Relaxed structures: TiH2

Films of TiH2 with (111) faces were cut to different thicknesses. Each has the bulk's composition, and bare surfaces. The in-plane lattice was held at the bulk's, and all atoms relaxed.

TiH2 (Fm-3m), relaxed in optB88-vdW (CP2K):
{"group": "Fm-3m", "cell": {"a": 4.428}, "sites": [["H", "8c", 0.25, 0.25, 0.25], ["Ti", "4a", 0, 0, 0]]}

The (111) surface of TiH2 (Fm-3m), 5.1 Å film, relaxed in PBE (Quantum ESPRESSO):
6
Lattice="3.1271 0 0 -1.5636 2.7082 0 0 0 16.8281" pbc="T T F"
H 0 0 6.284
Ti 0 1.805 7.113
H 1.564 0.903 7.77
H 0 1.805 9.058
Ti 1.564 0.903 9.715
H 0 0 10.544

The (111) surface of TiH2 (Fm-3m), 5.1 Å film, relaxed in optB88-vdW (CP2K):
6
Lattice="3.1309 0 0 -1.5655 2.7115 0 0 0 16.8281" pbc="T T F"
H 0 0 6.292
Ti 0 1.808 7.115
H 1.565 0.904 7.775
H 0 1.808 9.053
Ti 1.565 0.904 9.713
H 0 0 10.536

The (111) surface of TiH2 (Fm-3m), 7.7 Å film, relaxed in optB88-vdW (CP2K):
9
Lattice="3.1309 0 0 -1.5655 2.7115 0 0 0 19.3801" pbc="T T F"
H 0 0 6.268
Ti 0 1.808 7.099
H 1.565 0.904 7.721
H 0 1.808 9.005
Ti 1.565 0.904 9.69
H 0 0 10.376
H 1.565 0.904 11.659
Ti 0 0 12.281
H 0 1.808 13.112

The (111) surface of TiH2 (Fm-3m), 10.2 Å film, relaxed in PBE (Quantum ESPRESSO):
12
Lattice="3.1271 0 0 -1.5636 2.7082 0 0 0 21.9322" pbc="T T F"
H 0 0 6.253
Ti 0 1.805 7.091
H 1.564 0.903 7.7
H 0 1.805 8.989
Ti 1.564 0.903 9.676
H 0 0 10.324
H 1.564 0.903 11.608
Ti 0 0 12.256
H 0 1.805 12.944
H 0 0 14.232
Ti 0 1.805 14.841
H 1.564 0.903 15.679

The (111) surface of TiH2 (Fm-3m), 10.2 Å film, relaxed in optB88-vdW (CP2K):
12
Lattice="3.1309 0 0 -1.5655 2.7115 0 0 0 21.9322" pbc="T T F"
H 0 0 6.258
Ti 0 1.808 7.091
H 1.565 0.904 7.706
H 0 1.808 8.988
Ti 1.565 0.904 9.676
H 0 0 10.324
H 1.565 0.904 11.608
Ti 0 0 12.257
H 0 1.808 12.944
H 0 0 14.226
Ti 0 1.808 14.842
H 1.565 0.904 15.674

The (111) surface of TiH2 (Fm-3m), 12.8 Å film, relaxed in optB88-vdW (CP2K):
15
Lattice="3.1309 0 0 -1.5655 2.7115 0 0 0 24.4843" pbc="T T F"
H 0 0 6.269
Ti 0 1.808 7.102
H 1.565 0.904 7.713
H 0 1.808 8.995
Ti 1.565 0.904 9.681
H 0 0 10.316
H 1.565 0.904 11.597
Ti 0 0 12.242
H 0 1.808 12.887
H 0 0 14.168
Ti 0 1.808 14.804
H 1.565 0.904 15.489
H 0 1.808 16.771
Ti 1.565 0.904 17.382
H 0 0 18.215
